Crystal record: Sr5Zn4Al (P4/mmm)

This crystal was built from Sr5Cd4Al (P4/mmm; itself made from Sr5Cd4Zn by substitution) by replacing Cd by Zn.

GPAW relaxed the cell in PBEsol, with GPAW's PBE PAW data sets, plane waves to 550 eV, Gaussian smearing of 0.1 eV. A copy was also relaxed with the machine-learned potential SevenNet-l3i5.

Computing times, on virtual CPUs of a shared server
Method | k-points | One run
PBEsol (GPAW) | 9×9×2 | 4.2 min on 4 CPUs
r2SCAN (VASP) | 9×9×2 | not given
SevenNet-l3i5 | n/a | under 1 s on 1 CPU
One run is the wall time to compute the 10-atom cell from scratch, at fixed geometry with those k-points, plus any analysis of its bands, orbitals and charges, which differs between methods.

The density of states is a broadened average over interpolated bands, and can be 20% or more from the value at the Fermi level itself.

The crystal is tetragonal (P4/mmm). Its primitive cell in extended XYZ format, in Å:
10
Lattice="3.8469 0 0 0 3.8469 0 0 0 19.1913" pbc="T T T"
Al 0 0 0
Sr 1.923 1.923 1.96
Sr 1.923 1.923 5.759
Sr 1.923 1.923 9.596
Sr 1.923 1.923 13.432
Sr 1.923 1.923 17.231
Zn 0 0 3.828
Zn 0 0 7.699
Zn 0 0 11.492
Zn 0 0 15.363

Property | Method and value
Formation energy (eV/atom) | PBEsol gives −0.120, SevenNet-l3i5 gives −0.158
Volume per atom (Å³) | PBEsol gives 28.40, SevenNet-l3i5 gives 30.37
Bulk modulus (GPa) | SevenNet-l3i5 gives 24
Density of states at E_F (states/eV per atom) | PBEsol gives 0.66
Shear modulus (GPa) | SevenNet-l3i5 gives 13
Highest phonon at Γ (cm⁻¹) | SevenNet-l3i5 gives 145

It has no band gap in PBEsol, and the states at the Fermi level are mainly Zn p and Sr d. Local-orbital PBEsol in the program SIESTA disagrees on the highest TO phonon at Γ, giving 195 cm⁻¹.

At 0 K, local-orbital PBEsol in the program SIESTA finds no imaginary vibration at the zone centre, though SevenNet-l3i5 finds it unstable, with imaginary vibration in a supercell of 40 atoms (down to 66i cm⁻¹).